Relaxed structures: SrZn2F6

One point defect at a time was put into SrZn2F6: F vacancy; Zn vacancy. The perfect cell has 27 atoms. Its lattice was held, and the atoms relaxed.

SrZn2F6 (P-31m), relaxed in r2SCAN (our DFT code):
{"group": "P-31m", "cell": {"a": 5.308, "c": 5.214}, "sites": [["F", "6k", 0, 0.365, 0.2852], ["Sr", "1a", 0, 0, 0], ["Zn", "2d", "1/3", "2/3", 0.5]]}

SrZn2F6 (P-31m), relaxed in r2SCAN+D4 (our DFT code):
{"group": "P-31m", "cell": {"a": 5.3, "c": 5.193}, "sites": [["F", "6k", 0, 0.3654, 0.2843], ["Sr", "1a", 0, 0, 0], ["Zn", "2d", "1/3", "2/3", 0.5]]}

SrZn2F6 (P-31m), relaxed in LDA (SIESTA):
{"group": "P-31m", "cell": {"a": 5.26, "c": 5.06}, "sites": [["F", "6k", 0, 0.3673, 0.2806], ["Sr", "1a", 0, 0, 0], ["Zn", "2d", "1/3", "2/3", 0.5]]}

A neutral F vacancy in SrZn2F6 (P-31m), 27-atom cell, spin-polarized, relaxed in r2SCAN (our DFT code):
26
Lattice="5.3083 0 5.214 -2.6541 4.5971 5.214 -2.6541 -4.5971 5.214" pbc="T T T"
F -1.678 -2.926 3.723
F 0.945 -1.623 3.736
F 0.945 1.623 3.736
F -1.678 2.926 3.723
F 3.469 0 3.906
Sr -0.096 0 5.249
F -0.986 -1.824 6.664
F -3.258 0 6.691
F 1.862 0 6.713
F -0.986 1.824 6.664
Zn -0.001 -3.239 7.805
Zn -2.626 -1.559 7.845
Zn 2.614 -1.552 7.791
Zn -2.626 1.559 7.845
Zn 2.614 1.552 7.791
Zn -0.001 3.239 7.805
F 0.914 -1.739 8.87
F 0.914 1.739 8.87
F -1.905 0 8.954
F 3.262 0 8.959
Sr 0.116 0 10.383
Sr -5.214 0 10.485
F 1.678 -2.945 11.932
F -0.942 -1.612 11.896
F -0.942 1.612 11.896
F 1.678 2.945 11.932

A neutral F vacancy in SrZn2F6 (P-31m), 27-atom cell, spin-polarized, relaxed in PBEsol (our DFT code):
26
Lattice="5.3113 0 5.1925 -2.6557 4.5998 5.1925 -2.6557 -4.5998 5.1925" pbc="T T T"
F -1.682 -2.938 3.714
F 0.94 -1.615 3.718
F 0.94 1.615 3.718
F -1.682 2.938 3.714
F 3.463 0 3.899
Sr -0.085 0 5.226
F -0.982 -1.813 6.63
F -0.982 1.813 6.63
F -3.279 0 6.657
F 1.861 0 6.682
Zn 0.001 -3.23 7.777
Zn -2.629 -1.558 7.808
Zn 2.62 -1.551 7.763
Zn -2.629 1.558 7.808
Zn 2.62 1.551 7.763
Zn 0.001 3.23 7.777
F 0.918 -1.73 8.848
F 0.918 1.73 8.848
F -1.901 0 8.919
F 3.286 0 8.925
Sr 0.104 0 10.343
Sr -5.236 0 10.432
F -0.942 -1.611 11.842
F -0.942 1.611 11.842
F 1.683 -2.952 11.875
F 1.683 2.952 11.875

A neutral F vacancy in SrZn2F6 (P-31m), 27-atom cell, spin-polarized, relaxed in r2SCAN+D4 (our DFT code):
26
Lattice="5.2996 0 5.193 -2.6498 4.5895 5.193 -2.6498 -4.5895 5.193" pbc="T T T"
F -1.675 -2.92 3.71
F 0.942 -1.615 3.727
F 0.942 1.615 3.727
F -1.675 2.92 3.71
F 3.478 0 3.9
Sr -0.11 0 5.234
F -0.989 -1.838 6.629
F -0.989 1.838 6.629
F -3.236 0 6.657
F 1.853 0 6.679
Zn 0 -3.241 7.778
Zn -2.619 -1.56 7.817
Zn 2.606 -1.55 7.754
Zn -2.619 1.56 7.817
Zn 2.606 1.55 7.754
Zn 0 3.241 7.778
F 0.907 -1.738 8.832
F 0.907 1.738 8.832
F -1.9 0 8.923
F 3.247 0 8.925
Sr 0.125 0 10.343
Sr -5.187 0 10.454
F -0.943 -1.606 11.842
F -0.943 1.606 11.842
F 1.673 -2.938 11.878
F 1.673 2.938 11.878

A neutral F vacancy in SrZn2F6 (P-31m), 27-atom cell, spin-polarized, relaxed in LDA (SIESTA) (doubtful):
26
Lattice="5.2603 0 5.06 -2.6302 4.5556 5.06 -2.6302 -4.5556 5.06" pbc="T T T"
F -1.671 -2.914 3.603
F -1.671 2.914 3.603
F 0.918 -1.579 3.662
F 0.918 1.579 3.662
F 3.528 0 3.82
Sr -0.174 0 5.145
F -1.009 -1.924 6.414
F -3.097 0 6.429
F -1.009 1.924 6.414
F 1.826 0 6.475
Zn 2.578 -1.54 7.534
Zn 2.578 1.54 7.534
Zn 0.007 -3.22 7.632
Zn -2.591 -1.559 7.626
Zn -2.591 1.559 7.626
Zn 0.007 3.22 7.632
F 0.889 -1.697 8.611
F 0.889 1.697 8.611
F -1.867 0 8.711
F 3.214 0 8.685
Sr 0.151 0 10.123
Sr -5.072 0 10.251
F 1.642 -2.889 11.534
F -0.972 -1.598 11.516
F -0.972 1.598 11.516
F 1.642 2.889 11.534

A neutral Zn vacancy in SrZn2F6 (P-31m), 27-atom cell, spin-polarized, relaxed in r2SCAN (our DFT code):
{"group": "R32", "cell": {"a": 9.194, "c": 15.642}, "sites": [["F", "18f", 0.0841, 0.2067, 0.2404], ["F", "18f", 0.0923, 0.2409, 0.5764], ["F", "18f", 0.0939, 0.2155, 0.8993], ["Sr", "9d", 0, 0.6593, 0], ["Zn", "6c", 0, 0, 0.1692], ["Zn", "9e", 0, 0.33, 0.5]]}

A neutral Zn vacancy in SrZn2F6 (P-31m), 27-atom cell, spin-polarized, relaxed in PBEsol (our DFT code):
{"group": "R32", "cell": {"a": 9.2, "c": 15.578}, "sites": [["F", "18f", 0.0851, 0.2071, 0.7411], ["F", "18f", 0.0908, 0.5188, 0.7441], ["F", "18f", 0.0945, 0.2145, 0.3991], ["Sr", "9e", 0, 0.6608, 0.5], ["Zn", "6c", 0, 0, 0.3301], ["Zn", "9d", 0, 0.3293, 0]]}

A neutral Zn vacancy in SrZn2F6 (P-31m), 27-atom cell, spin-polarized, relaxed in r2SCAN+D4 (our DFT code):
{"group": "R32", "cell": {"a": 9.179, "c": 15.579}, "sites": [["F", "18f", 0.0843, 0.2067, 0.2403], ["F", "18f", 0.0915, 0.2394, 0.5767], ["F", "18f", 0.0934, 0.2156, 0.8998], ["Sr", "9d", 0, 0.6592, 0], ["Zn", "6c", 0, 0, 0.1688], ["Zn", "9e", 0, 0.3294, 0.5]]}

A neutral Zn vacancy in SrZn2F6 (P-31m), 27-atom cell, spin-polarized, relaxed in LDA (SIESTA):
{"group": "R32", "cell": {"a": 9.111, "c": 15.18}, "sites": [["F", "18f", 0.0832, 0.2057, 0.2393], ["F", "18f", 0.0861, 0.2327, 0.5808], ["F", "18f", 0.0938, 0.2154, 0.9025], ["Sr", "9d", 0, 0.6576, 0], ["Zn", "6c", 0, 0, 0.1656], ["Zn", "9e", 0, 0.3278, 0.5]]}
